Relaxed structures: Sr6MgAg

The outermost plane of Mg on both faces of a (100) film of Sr6MgAg was replaced by Zn, Cd or In. The film has 24 atoms in its cell. They relaxed, at the in-plane lattice that an earlier step gave it.

A (100) film of Sr6MgAg, about 9 Å thick ({110} on the underlying tetragonal axes), relaxed in PBEsol:
24
Lattice="20.3922 0 0 0 5.7106 0 0 0 18.7106" pbc="T T F"
Sr 5.182 2.855 6.419
Mg 10.196 2.855 6.449
Sr 15.21 2.855 6.419
Sr 1.952 0 6.453
Sr 18.441 0 6.453
Sr 8.213 0 6.684
Sr 12.179 0 6.684
Ag 0 2.855 6.99
Mg 0 0 9.355
Sr 5.049 0 9.355
Ag 10.196 0 9.355
Sr 15.343 0 9.355
Sr 2.087 2.855 9.355
Sr 8.251 2.855 9.355
Sr 12.141 2.855 9.355
Sr 18.305 2.855 9.355
Ag 0 2.855 11.721
Sr 8.213 0 12.027
Sr 12.179 0 12.027
Sr 1.952 0 12.258
Sr 18.441 0 12.258
Sr 5.182 2.855 12.292
Mg 10.196 2.855 12.262
Sr 15.21 2.855 12.292

A (100) film of Sr6MgAg, about 9 Å thick ({110} on the underlying tetragonal axes), relaxed in r2SCAN:
24
Lattice="20.3922 0 0 0 5.7106 0 0 0 18.7106" pbc="T T F"
Sr 5.175 2.855 6.282
Mg 10.196 2.855 6.346
Sr 15.217 2.855 6.282
Sr 1.948 0 6.372
Sr 18.444 0 6.372
Sr 8.216 0 6.597
Sr 12.177 0 6.597
Ag 0 2.855 6.919
Mg 0 0 9.355
Sr 5.048 0 9.355
Ag 10.196 0 9.355
Sr 15.344 0 9.355
Sr 2.066 2.855 9.355
Sr 8.267 2.855 9.355
Sr 12.126 2.855 9.355
Sr 18.326 2.855 9.355
Ag 0 2.855 11.792
Sr 8.216 0 12.113
Sr 12.177 0 12.113
Sr 1.948 0 12.338
Sr 18.444 0 12.338
Sr 5.175 2.855 12.429
Mg 10.196 2.855 12.364
Sr 15.217 2.855 12.429

A (100) film of Sr6MgAg, about 9 Å thick ({110} on the underlying tetragonal axes), with Zn for the outermost Mg, relaxed in PBEsol:
24
Lattice="20.3922 0 0 0 5.7106 0 0 0 18.874" pbc="T T F"
Sr 1.954 0 6.543
Sr 18.438 0 6.543
Sr 5.187 2.855 6.503
Sr 15.205 2.855 6.503
Sr 8.316 0 6.746
Sr 12.077 0 6.746
Zn 10.196 2.855 6.887
Ag 0 2.855 7.087
Mg 0 0 9.437
Sr 5.105 0 9.437
Ag 10.196 0 9.437
Sr 15.287 0 9.437
Sr 2.106 2.855 9.437
Sr 8.271 2.855 9.437
Sr 12.121 2.855 9.437
Sr 18.286 2.855 9.437
Ag 0 2.855 11.787
Zn 10.196 2.855 11.987
Sr 8.316 0 12.128
Sr 12.077 0 12.128
Sr 1.954 0 12.331
Sr 18.438 0 12.331
Sr 5.187 2.855 12.37
Sr 15.205 2.855 12.37

A (100) film of Sr6MgAg, about 9 Å thick ({110} on the underlying tetragonal axes), with Zn for the outermost Mg, relaxed in r2SCAN:
24
Lattice="20.3922 0 0 0 5.7106 0 0 0 18.874" pbc="T T F"
Sr 5.188 2.855 6.373
Sr 15.204 2.855 6.373
Sr 1.95 0 6.463
Sr 18.442 0 6.463
Sr 8.321 0 6.664
Sr 12.072 0 6.664
Zn 10.196 2.855 6.813
Ag 0 2.855 7.017
Mg 0 0 9.437
Sr 5.102 0 9.437
Ag 10.196 0 9.437
Sr 15.291 0 9.437
Sr 2.084 2.855 9.437
Sr 8.286 2.855 9.437
Sr 12.106 2.855 9.437
Sr 18.309 2.855 9.437
Ag 0 2.855 11.857
Zn 10.196 2.855 12.06
Sr 8.321 0 12.21
Sr 12.072 0 12.21
Sr 1.95 0 12.411
Sr 18.442 0 12.411
Sr 5.188 2.855 12.501
Sr 15.204 2.855 12.501

A (100) film of Sr6MgAg, about 9 Å thick ({110} on the underlying tetragonal axes), with Cd for the outermost Mg, relaxed in PBEsol:
24
Lattice="20.3922 0 0 0 5.7106 0 0 0 18.874" pbc="T T F"
Sr 1.952 0 6.54
Sr 18.44 0 6.54
Sr 5.175 2.855 6.5
Sr 15.217 2.855 6.5
Sr 8.279 0 6.721
Sr 12.114 0 6.721
Cd 10.196 2.855 6.741
Ag 0 2.855 7.082
Mg 0 0 9.437
Sr 5.088 0 9.437
Ag 10.196 0 9.437
Sr 15.304 0 9.437
Sr 2.1 2.855 9.437
Sr 8.248 2.855 9.437
Sr 12.144 2.855 9.437
Sr 18.292 2.855 9.437
Ag 0 2.855 11.792
Cd 10.196 2.855 12.133
Sr 8.279 0 12.153
Sr 12.114 0 12.153
Sr 1.952 0 12.334
Sr 18.44 0 12.334
Sr 5.175 2.855 12.374
Sr 15.217 2.855 12.374

A (100) film of Sr6MgAg, about 9 Å thick ({110} on the underlying tetragonal axes), with Cd for the outermost Mg, relaxed in r2SCAN:
24
Lattice="20.3922 0 0 0 5.7106 0 0 0 18.874" pbc="T T F"
Sr 5.171 2.855 6.368
Sr 15.221 2.855 6.368
Sr 1.948 0 6.46
Sr 18.444 0 6.46
Sr 8.278 0 6.634
Sr 12.114 0 6.634
Cd 10.196 2.855 6.668
Ag 0 2.855 7.009
Mg 0 0 9.437
Sr 5.082 0 9.437
Ag 10.196 0 9.437
Sr 15.31 0 9.437
Sr 2.076 2.855 9.437
Sr 8.261 2.855 9.437
Sr 12.131 2.855 9.437
Sr 18.316 2.855 9.437
Ag 0 2.855 11.865
Sr 8.278 0 12.24
Sr 12.114 0 12.24
Cd 10.196 2.855 12.206
Sr 1.948 0 12.414
Sr 18.444 0 12.414
Sr 5.171 2.855 12.506
Sr 15.221 2.855 12.506

A (100) film of Sr6MgAg, about 9 Å thick ({110} on the underlying tetragonal axes), with In for the outermost Mg, relaxed in PBEsol:
24
Lattice="20.3922 0 0 0 5.7106 0 0 0 18.874" pbc="T T F"
Sr 1.961 0 6.542
Sr 18.431 0 6.542
Sr 5.234 2.855 6.498
Sr 15.158 2.855 6.498
In 10.196 2.855 6.601
Sr 8.339 0 6.658
Sr 12.053 0 6.658
Ag 0 2.855 7.095
Mg 0 0 9.437
Sr 5.113 0 9.437
Ag 10.196 0 9.437
Sr 15.279 0 9.437
Sr 2.116 2.855 9.437
Sr 8.317 2.855 9.437
Sr 12.075 2.855 9.437
Sr 18.277 2.855 9.437
Ag 0 2.855 11.779
Sr 8.339 0 12.216
Sr 12.053 0 12.216
Sr 1.961 0 12.332
Sr 18.431 0 12.332
In 10.196 2.855 12.273
Sr 5.234 2.855 12.376
Sr 15.158 2.855 12.376

A (100) film of Sr6MgAg, about 9 Å thick ({110} on the underlying tetragonal axes), with In for the outermost Mg, relaxed in r2SCAN:
24
Lattice="20.3922 0 0 0 5.7106 0 0 0 18.874" pbc="T T F"
Sr 5.227 2.855 6.355
Sr 15.165 2.855 6.355
Sr 1.963 0 6.462
Sr 18.43 0 6.462
In 10.196 2.855 6.541
Sr 8.338 0 6.555
Sr 12.054 0 6.555
Ag 0 2.855 7.025
Mg 0 0 9.437
Sr 5.113 0 9.437
Ag 10.196 0 9.437
Sr 15.279 0 9.437
Sr 2.098 2.855 9.437
Sr 8.316 2.855 9.437
Sr 12.076 2.855 9.437
Sr 18.294 2.855 9.437
Ag 0 2.855 11.849
Sr 8.338 0 12.319
Sr 12.054 0 12.319
In 10.196 2.855 12.333
Sr 1.963 0 12.412
Sr 18.43 0 12.412
Sr 5.227 2.855 12.519
Sr 15.165 2.855 12.519
